Computed properties of MgCdPI (P3m1)

The starting structure is that of MgTe (P6_3mc), with half of the Mg replaced by Cd and Te replaced by equal parts of P and I in one ordered arrangement.

Our DFT code relaxed the cell in PBE+D3(BJ), with our DFT code's soft PAW datasets, plane waves to 420 eV, Gaussian smearing of 0.02 eV. That geometry also served for G0W0@PBE (ABINIT). A copy was also relaxed with the machine-learned potential PET-OMAD-S+D3(BJ).

Computing times, on virtual CPUs of a shared Intel Xeon (Granite Rapids) server
Method | k-points | One run
PBE+D3(BJ) (our DFT code) | 7×7×3 | 32 s on 1 CPU
r2SCAN+D3(BJ) (GPAW) | 7×7×3 | not given
HSE06 (VASP) | 4×4×2 | not given
G0W0@PBE (ABINIT) | 3×3×2 | not given
PET-OMAD-S+D3(BJ) | n/a | under 1 s on 1 CPU
One run is the wall time to compute the 4-atom cell from scratch, at fixed geometry with those k-points, plus any analysis of its bands, orbitals and charges, which differs between methods.

The G0W0@PBE gap is rough, as its k-mesh is coarse. Spin-orbit coupling is left out of the properties listed below, though the crystal holds I. The formation energy's elemental references include the I2 molecule and orthorhombic P.

Property | PBE+D3(BJ) | G0W0@PBE | PET-OMAD-S+D3(BJ)
Band gap (eV) | 0.46 | 1.13 | n/a
Formation energy (eV/atom) | −0.486 | n/a | −0.466
Volume per atom (Å³) | 30.51 | n/a | 28.78
Bulk modulus (GPa) | 27 | n/a | 31
Harmonic-mean electron mass (m_e) | 0.082 | n/a | n/a
Shear modulus (GPa) | 7 | n/a | 9

In PBE+D3(BJ) the gap is direct; the valence edge is mainly P p. Local-orbital PBE+D4 in the program CP2K has no result, as it failed a test of convergence.

At 0 K, PBE+D3(BJ) finds no imaginary vibration at the zone centre.

The crystal is trigonal, P3m1 (No. 156), with a = 4.346 Å, c = 7.462 Å. Its sites are Mg 1b (1/3, 2/3, 0.070); P 1b (1/3, 2/3, 0.393); Cd 1c (2/3, 1/3, 0.405); I 1c (2/3, 1/3, 0.872).